Computed properties of Mn4GaTl (Cmmm)

This crystal was modelled from Mn4GaAl (Cmmm) by replacing Al by Tl.

Structure relaxed by r2SCAN in the program VASP. Relaxed separately: PBEsol (VASP) and the machine-learned potential SevenNet-l3i5.

Computing times, on virtual CPUs of a shared Intel Xeon server
Method | k-points | One run
r2SCAN (VASP) | 10×10×9 | not given
r2SCAN (GPAW) | 10×10×9 | 3.3 min on 8 CPUs
PBEsol (VASP) | 10×10×9 | not given
SCAN (VASP) | 10×10×9 | not given
MGGAC (VASP) | 10×10×9 | not given
SevenNet-l3i5 | n/a | under 1 s on 1 CPU
One run is the wall time to compute the 6-atom cell from scratch, at fixed geometry with those k-points, plus any analysis of its bands, orbitals and charges, which differs between methods.

The properties listed below are for a state with no moment on Mn. Bulk Mn4GaTl was computed without spin, since parallel spins gain little or nothing in it. At its relaxed geometry under PBEsol, an antiparallel start keeps its moments and ends about 10 meV per magnetic atom lower, which may be the k-mesh's error, so whether it is magnetic is left open. The formation energy's elemental references include antiferromagnetic fcc Mn. The density of states is a broadened average over interpolated bands, and can be 20% or more from the value at the Fermi level itself. A review of the runs doubts the formation energy from r2SCAN (VASP) and SCAN (VASP), as a missing or small moment may come from starting with too little spin, or none.

The crystal is orthorhombic (Cmmm). Its primitive cell in fractional coordinates:
a, b, c = 5.571, 5.571, 3.868 Å; α, β, γ = 90°, 90°, 139.35°
Tl 0.5 0.5 0.5
Mn 0.6906 0.3094 0
Mn 0.3094 0.6906 0
Mn 0.81 0.19 0.5
Mn 0.19 0.81 0.5
Ga 0 0 0

Formation energy (eV/atom): r2SCAN gives 0.626, PBEsol gives 0.227, SevenNet-l3i5 gives 0.214
Volume per atom (Å³): r2SCAN gives 13.03, PBEsol gives 12.85, SevenNet-l3i5 gives 14.02
Bulk modulus (GPa): SevenNet-l3i5 gives 110
Density of states at E_F (states/eV per atom): r2SCAN gives 0.99, PBEsol gives 1.04

It has no band gap in r2SCAN, and the states at the Fermi level are mainly Mn d.

At 0 K, SevenNet-l3i5 finds it unstable, with imaginary vibration in a supercell of 48 atoms (down to 40i cm⁻¹). In r2SCAN it is unstable against its elements.